Relaxed structures: Mg3B2S6

The amount of Sb in Mg3B2S6 was varied, by putting it in place of one Mg atom (site 2 of 2) in cells of 44 and 22 atoms. In each cell the atoms and the lattice relaxed.

Sb substituting for Mg (site 2 of 2) in Mg3B2S6 (Pnnm), 8.33% Sb, relaxed in PBE (GPAW):
{"group": "C2/m", "cell": {"a": 11.436, "b": 21.206, "c": 8.893, "beta": 129.72}, "sites": [["B", "4i", 0.1412, 0, 0.2456], ["B", "4i", 0.1554, 0.5, 0.2565], ["B", "8j", 0.1038, 0.2512, 0.7556], ["Mg", "2c", 0, 0, 0.5], ["Mg", "4g", 0, 0.2508, 0], ["Mg", "8j", 0.2469, 0.0932, 0.9891], ["Mg", "8j", 0.2493, 0.1613, 0.502], ["S", "4i", 0.0418, 0.5, 0.8354], ["S", "4i", 0.0455, 0, 0.8209], ["S", "8j", 0.043, 0.178, 0.7993], ["S", "8j", 0.0435, 0.3246, 0.8001], ["S", "8j", 0.2225, 0.2511, 0.684], ["S", "8j", 0.2394, 0.0735, 0.6921], ["S", "8j", 0.243, 0.074, 0.2862], ["Sb", "2d", 0, 0.5, 0.5]]}

Sb substituting for Mg (site 2 of 2) in Mg3B2S6 (Pnnm), 16.7% Sb, relaxed in PBE (GPAW):
{"group": "P2/m", "cell": {"a": 5.779, "b": 10.585, "c": 6.862, "beta": 90.26}, "sites": [["B", "2m", 0.4537, 0, 0.7553], ["B", "2n", 0.0455, 0.5, 0.228], ["Mg", "1a", 0, 0, 0], ["Mg", "2j", 0.5, 0.3107, 0], ["Mg", "2k", 0, 0.1769, 0.5], ["S", "2m", 0.2392, 0, 0.312], ["S", "2n", 0.2583, 0.5, 0.8382], ["S", "4o", 0.2004, 0.3512, 0.2865], ["S", "4o", 0.2879, 0.1464, 0.7961], ["Sb", "1h", 0.5, 0.5, 0.5]]}
